Hf3Zr3N4 (C2/m)

The starting structure is that of Hf3N2 (R-3m), with half of the Hf replaced by Zr in one ordered arrangement.

How was it computed?
VASP relaxed the cell in PBE, with PBE PAW potentials (N, Zr_sv, Hf_pv), a 520 eV cutoff, Gaussian smearing of 0.1 eV. A copy was also relaxed with the machine-learned potential PET-OMAD-S.

Computing times, on virtual CPUs of a shared server
Method | k-points | One run
PBE (VASP) | 10×6×10 | 3.1 min on 6 CPUs
PET-OMAD-S | n/a | 1.5 s on 1 CPU
One run is the wall time to compute the 10-atom cell from scratch, at fixed geometry with those k-points, plus any analysis of its bands, orbitals and charges, which differs between methods.

The density of states is a broadened average over interpolated bands, and can be 20% or more from the value at the Fermi level itself. The k-mesh alone can make changes of about 3% in the density of states, so its trend here is hardly resolved.

Where are the atoms?
The crystal is monoclinic (C2/m). Its primitive cell in fractional coordinates:
a, b, c = 3.247, 5.621, 8.049 Å; α, β, γ = 96.76°, 101.64°, 90°
N 0.9164 0.3044 0.8327
N 0.5829 0.1937 0.1657
N 0.4171 0.8063 0.8343
N 0.0836 0.6956 0.1673
Zr 0.3324 0.1109 0.6648
Zr 0.6676 0.8891 0.3352
Zr 0.5 0.5 0
Hf 0.1673 0.391 0.3345
Hf 0 0 0
Hf 0.8327 0.609 0.6655

What does the calculation predict?
Method | Formation energy (eV/atom) | Volume per atom (Å³) | Bulk modulus (GPa) | Density of states at E_F (states/eV per atom)
PBE | −1.456 | 14.28 | n/a | 0.42
PET-OMAD-S | −1.631 | 13.88 | 188 | n/a

It has no band gap in PBE, and the states at the Fermi level are mainly Zr d and Hf d.

What is known of its stability?
At 0 K, PET-OMAD-S finds no imaginary vibration in a supercell of 80 atoms.